Relaxed structures: Ba2LaNbO6

In Ba2LaNbO6, every La atom was replaced by Al or Sc. Each began in the structure of Ba2LaNbO6, and the atoms and the lattice relaxed within its symmetry.

Ba2LaNbO6 (C2/m), relaxed in PBE+D3(BJ) (our DFT code):
{"group": "C2/m", "cell": {"a": 10.5, "b": 6.08, "c": 6.165, "beta": 125.09}, "sites": [["Ba", "4i", 0.2477, 0, 0.2396], ["La", "2c", 0, 0, 0.5], ["Nb", "2b", 0, 0.5, 0], ["O", "4i", 0.2266, 0.5, 0.3036], ["O", "8j", 0.0429, 0.2678, 0.8174]]}

Ba2LaNbO6 (C2/m), relaxed in AM05 (SIESTA):
{"group": "C2/m", "cell": {"a": 10.471, "b": 6.054, "c": 6.154, "beta": 124.97}, "sites": [["Ba", "4i", 0.2471, 0, 0.2386], ["La", "2c", 0, 0, 0.5], ["Nb", "2b", 0, 0.5, 0], ["O", "4i", 0.2266, 0.5, 0.3012], ["O", "8j", 0.0423, 0.2674, 0.817]]}

Ba2AlNbO6 (Fm-3m), relaxed in PBE+D3(BJ) (our DFT code):
{"group": "Fm-3m", "cell": {"a": 7.975}, "sites": [["Al", "4a", 0, 0, 0], ["Ba", "8c", 0.25, 0.25, 0.25], ["Nb", "4b", 0, 0, 0.5], ["O", "24e", 0, 0, 0.2474]]}

Ba2AlNbO6 (Fm-3m), relaxed in AM05 (SIESTA):
{"group": "Fm-3m", "cell": {"a": 7.961}, "sites": [["Al", "4a", 0, 0, 0], ["Ba", "8c", 0.25, 0.25, 0.25], ["Nb", "4b", 0, 0, 0.5], ["O", "24e", 0, 0, 0.2478]]}

Ba2ScNbO6 (Fm-3m), relaxed in PBE+D3(BJ) (our DFT code):
{"group": "Fm-3m", "cell": {"a": 8.233}, "sites": [["Ba", "8c", 0.25, 0.25, 0.25], ["Nb", "4a", 0, 0, 0], ["O", "24e", 0, 0, 0.2433], ["Sc", "4b", 0, 0, 0.5]]}
